Relaxed structures: SnSi3Ge4

One point defect at a time was put into SnSi3Ge4: Si-on-Ge antisite (site 6 of 8); Li interstitial. The perfect cell has 32 atoms. Its lattice was held, and the atoms relaxed.

SnSi3Ge4 (P1), relaxed in PBE (GPAW):
32
Lattice="0 8.1417 0 0.6181 4.0708 -7.0235 -13.3297 -2.0354 -0.0036" pbc="T T T"
Si -12.669 2.036 -6.981
Si -12.669 6.106 -6.981
Ge -5.271 6.106 -6.396
Ge -5.271 10.177 -6.396
Si -2.808 6.106 -6.183
Si -2.808 10.177 -6.183
Ge -8.605 4.071 -5.516
Ge -8.605 8.142 -5.516
Si -6.18 4.071 -5.301
Si -6.18 8.142 -5.301
Ge -11.869 2.035 -4.72
Ge -11.869 6.106 -4.72
Si -9.476 2.035 -4.412
Si -9.476 6.106 -4.412
Ge -2.225 2.035 -3.871
Ge -2.225 6.106 -3.871
Sn -12.95 4.071 -3.533
Sn -12.95 8.141 -3.533
Ge -5.817 4.071 -2.86
Ge -5.817 8.142 -2.86
Sn -3.188 4.071 -2.6
Sn -3.188 8.141 -2.6
Ge -9.075 2.036 -1.96
Ge -9.075 6.106 -1.96
Si -6.646 2.036 -1.744
Si -6.646 6.106 -1.744
Ge -12.388 0 -0.968
Ge -12.388 4.071 -0.968
Si -9.949 0 -0.854
Si -9.949 4.071 -0.854
Ge -2.416 0 -0.081
Ge -2.416 4.071 -0.081

A neutral Si-on-Ge antisite (site 6 of 8) in SnSi3Ge4 (P1), 32-atom cell, relaxed in PBE (GPAW):
32
Lattice="0 8.1417 0 0.6181 4.0708 -7.0235 -13.3297 -2.0354 -0.0036" pbc="T T T"
Si -12.645 2.036 -6.978
Si -12.668 6.106 -6.982
Ge -5.282 6.105 -6.402
Ge -5.271 10.178 -6.397
Si -2.813 6.104 -6.19
Si -2.805 10.179 -6.185
Ge -8.604 4.071 -5.516
Ge -8.605 8.141 -5.515
Si -6.181 4.071 -5.3
Si -6.179 8.142 -5.3
Ge -11.861 2.037 -4.708
Ge -11.869 6.104 -4.721
Si -9.467 2.036 -4.375
Si -9.473 6.105 -4.411
Ge -2.225 2.035 -3.873
Ge -2.245 6.106 -3.872
Sn -12.965 4.072 -3.533
Sn -12.95 8.14 -3.531
Ge -5.83 4.065 -2.857
Ge -5.829 8.148 -2.857
Sn -3.2 4.065 -2.598
Sn -3.197 8.147 -2.595
Si -9.07 2.036 -1.961
Ge -9.073 6.106 -1.961
Si -6.692 2.036 -1.745
Si -6.646 6.106 -1.745
Ge -12.373 0.006 -0.97
Ge -12.376 4.065 -0.973
Si -9.928 0.031 -0.871
Si -9.93 4.04 -0.871
Ge -2.4 0.001 -0.081
Ge -2.415 4.07 -0.083

A neutral Li interstitial in SnSi3Ge4 (P1), 32-atom cell, relaxed in PBE (GPAW):
33
Lattice="0 8.1417 0 0.6181 4.0708 -7.0235 -13.3297 -2.0354 -0.0036" pbc="T T T"
Si -12.654 2.03 -6.975
Si -12.654 6.111 -6.976
Ge -5.291 6.107 -6.405
Ge -5.325 10.176 -6.4
Si -2.832 6.107 -6.186
Si -2.874 10.177 -6.162
Ge -8.599 4.072 -5.516
Ge -8.603 8.14 -5.526
Si -6.178 4.077 -5.305
Si -6.182 8.135 -5.305
Ge -11.843 2.06 -4.723
Ge -11.845 6.081 -4.724
Si -9.449 2.034 -4.422
Si -9.453 6.108 -4.421
Ge -2.232 2.035 -3.868
Ge -2.198 6.107 -3.888
Sn -12.907 8.142 -3.572
Sn -12.936 4.071 -3.519
Ge -5.862 4.068 -2.865
Ge -5.867 8.144 -2.865
Sn -3.239 4.111 -2.613
Sn -3.242 8.101 -2.612
Ge -9.084 2.048 -1.97
Ge -9.085 6.095 -1.969
Si -6.658 2.037 -1.74
Si -6.659 6.105 -1.747
Li -1.534 2.035 -1.341
Ge -12.305 0 -0.965
Ge -12.374 4.071 -0.96
Si -9.88 0.001 -0.854
Si -9.939 4.071 -0.849
Ge -2.433 -0.044 -0.052
Ge -2.433 4.115 -0.053
